Relaxed structures: Li4CTe6O

In Li4CTe6O, every Li atom was replaced by Na or Ag. Each began in the structure of Li4CTe6O, and the atoms and the lattice relaxed within its symmetry.

Ag4CTe6O (P-62m), held on the lattice of Li4CTe6O, relaxed in PBE (VASP):
{"group": "P-62m", "cell": {"a": 6.422, "c": 7.94}, "sites": [["Ag", "4h", "1/3", "2/3", 0.2502], ["C", "1a", 0, 0, 0], ["O", "1b", 0, 0, 0.5], ["Te", "3f", 0, 0.6775, 0], ["Te", "3g", 0, 0.341, 0.5]]}
